Crystal record: CoNi6 (C2/m)

The starting structure is that of Ni (Fm-3m), with 1/7 of the Ni replaced by Co in one ordered arrangement.

The geometry is from PBEsol (VASP, 450 eV cutoff) under symmetry constraints. Single-point runs followed with r2SCAN (VASP). Values from the machine-learned potential PET-OMat-S follow a separate relaxation.

Computing times, on virtual CPUs of a shared AMD EPYC server
Method | k-points | One run
PBEsol (VASP) | 15×15×7 | 4.8 min on 16 CPUs
r2SCAN (VASP) | 15×15×7 | 17 min on 16 CPUs
PET-OMat-S | n/a | under 1 s on 1 CPU
One run is the wall time to compute the 7-atom cell from scratch, at fixed geometry with those k-points, plus any analysis of its bands, orbitals and charges, which differs between methods.

The density of states is a broadened average over interpolated bands, and can be 20% or more from the value at the Fermi level itself. The spins were started parallel, and another order may lie lower.

The crystal is monoclinic (C2/m). Its primitive cell in fractional coordinates:
a, b, c = 2.444, 5.482, 5.998 Å; α, β, γ = 111.53°, 90°, 102.88°
Co 0.5 0 0.5
Ni 0.3565 0.7131 0.0729
Ni 0.7866 0.5733 0.3589
Ni 0.2134 0.4267 0.6411
Ni 0.6435 0.2869 0.9271
Ni 0.0703 0.1406 0.2139
Ni 0.9297 0.8594 0.7861

Property | PBEsol | PET-OMat-S | r2SCAN
Formation energy (eV/atom) | −0.004 | −0.003 | n/a
Spin moment per atom (μB) | 0.77 | n/a | 0.86
Volume per atom (Å³) | 10.37 | 10.77 | n/a
Bulk modulus (GPa) | n/a | 200 | n/a
Density of states at E_F (states/eV per atom) | 1.34 | n/a | 1.02

It has no band gap in PBEsol, and the states at the Fermi level are mainly Ni d.

At 0 K, PET-OMat-S finds no imaginary vibration in a supercell of 28 atoms.